Relaxed structures: Bi2OS2

In Bi2OS2, a fraction x of the Bi atoms was replaced by Sb. Every composition used one cell of 10 atoms with 4 of these sites, and the atoms and the lattice relaxed.

Bi2OS2 (Cmc21), relaxed in r2SCAN (VASP):
{"group": "Cmc2_1", "cell": {"a": 3.924, "b": 15.353, "c": 7.527}, "sites": [["Bi", "4a", 0, 0.0565, 0.0023], ["Bi", "4a", 0, 0.3291, 0.8634], ["O", "4a", 0, 0.0997, 0.2829], ["S", "4a", 0, 0.2989, 0.5022], ["S", "4a", 0, 0.4535, 0.1346]]}

Bi2OS2 (Cmc21), relaxed in PBEsol (GPAW):
{"group": "Cmc2_1", "cell": {"a": 3.886, "b": 15.295, "c": 7.305}, "sites": [["Bi", "4a", 0, 0.0547, 0.5081], ["Bi", "4a", 0, 0.3294, 0.6341], ["O", "4a", 0, 0.0977, 0.2116], ["S", "4a", 0, 0.3019, 0.0043], ["S", "4a", 0, 0.4539, 0.3565]]}

Bi3SbO2S4 (Cm), relaxed in PBEsol (GPAW):
{"group": "Cm", "cell": {"a": 15.264, "b": 3.884, "c": 7.324, "beta": 90.29}, "sites": [["Bi", "2a", 0.0539, 0, 0.9922], ["Bi", "2a", 0.1698, 0.5, 0.3642], ["Bi", "2a", 0.3274, 0, 0.8712], ["O", "2a", 0.1033, 0, 0.2795], ["O", "2a", 0.4029, 0.5, 0.7824], ["S", "2a", 0.042, 0.5, 0.6352], ["S", "2a", 0.2019, 0.5, 0.9936], ["S", "2a", 0.3041, 0, 0.4995], ["S", "2a", 0.4557, 0, 0.1409], ["Sb", "2a", 0.4389, 0.5, 0.5121]]}

BiSbOS2 (Cmc21), relaxed in PBEsol (GPAW):
{"group": "Cmc2_1", "cell": {"a": 3.793, "b": 15.513, "c": 7.13}, "sites": [["Bi", "4a", 0, 0.062, 0.9793], ["O", "4a", 0, 0.1023, 0.2947], ["S", "4a", 0, 0.3039, 0.5046], ["S", "4a", 0, 0.4572, 0.1409], ["Sb", "4a", 0, 0.3364, 0.866]]}

BiSb3O2S4 (Cm), unstable to distortion according to a learned potential, relaxed in PBEsol (GPAW):
{"group": "Cm", "cell": {"a": 15.477, "b": 3.799, "c": 7.1, "beta": 92.74}, "sites": [["Bi", "2a", 0.058, 0, 0.0274], ["O", "2a", 0.1088, 0, 0.7223], ["O", "2a", 0.401, 0.5, 0.2016], ["S", "2a", 0.0394, 0.5, 0.3742], ["S", "2a", 0.1983, 0.5, 0.0203], ["S", "2a", 0.3057, 0, 0.4703], ["S", "2a", 0.461, 0, 0.8527], ["Sb", "2a", 0.1625, 0.5, 0.6511], ["Sb", "2a", 0.333, 0, 0.1157], ["Sb", "2a", 0.4321, 0.5, 0.4938]]}
